Ce2Co2Si3Ge3 (C2)

This crystal was derived from CeCoGe3 (I4mm) by replacing 50% of the Ge by Si in an ordered pattern.

Structure relaxed by r2SCAN in our DFT code. Relaxed separately: the hybrid HSE06 (our DFT code) and PBEsol (our DFT code).

Computing times, on virtual CPUs of a shared AMD EPYC server
Method | k-points | One run
r2SCAN (our DFT code) | 6×6×5 | 2.5 min on 2 CPUs
PBEsol (our DFT code) | 6×6×5 | 2.2 min on 1 CPU
r2SCAN+rVV10 (our DFT code) | 6×6×5 | 2.4 min on 1 CPU
HSE06 (our DFT code) | 6×6×5 | 7.7 min on 16 CPUs
One run is the wall time to compute the 10-atom cell from scratch, at fixed geometry with those k-points, plus any analysis of its bands, orbitals and charges, which differs between methods.

The properties listed below are for a state with no moment on Co. HSE06 tends to make a metal's bands too wide and its moments too large, so a GGA is often nearer to measurement. The density of states is a broadened average over interpolated bands, and can be 20% or more from the value at the Fermi level itself.

data_Ce2Co2Si3Ge3
_symmetry_space_group_name_H-M 'C2'
_symmetry_Int_Tables_number 5
_cell_length_a 5.913
_cell_length_b 9.631
_cell_length_c 5.917
_cell_angle_alpha 90
_cell_angle_beta 90.74
_cell_angle_gamma 90
loop_
_atom_site_label
_atom_site_fract_x
_atom_site_fract_y
_atom_site_fract_z
Co1 0.2438 0.9227 0.2558
Ge1 0.2457 0.1842 0.7468
Si1 0 0.5115 0.5
Si2 0 0.0119 0
Si3 0 0.0121 0.5
Ge2 0 0.5104 0
Ce1 0.2518 0.2502 0.2511

Property | r2SCAN | HSE06 | PBEsol
Formation energy (eV/atom) | −0.579 | −0.557 | −0.697
Volume per atom (Å³) | 16.85 | 16.45 | 16.51
Bulk modulus (GPa) | n/a | n/a | 124
Density of states within 0.4 eV of E_F (states/eV per atom) | 1.45 | 0.46 | 1.69
Shear modulus (GPa) | n/a | n/a | 67

It has no band gap in r2SCAN, and the states at the Fermi level are mainly Ce f. It has none in HSE06 either. The machine-learned potential SevenNet-l3i5 disagrees on the shear modulus, giving 40 GPa. Local-orbital PBEsol in the program CP2K has no result, as it didn't converge within the allowed steps.

At 0 K, r2SCAN finds no imaginary vibration at the zone centre. Its r2SCAN energy of mixing from CeCoGe3 and CeCoSi3 in the I4mm structure is +6 meV/atom.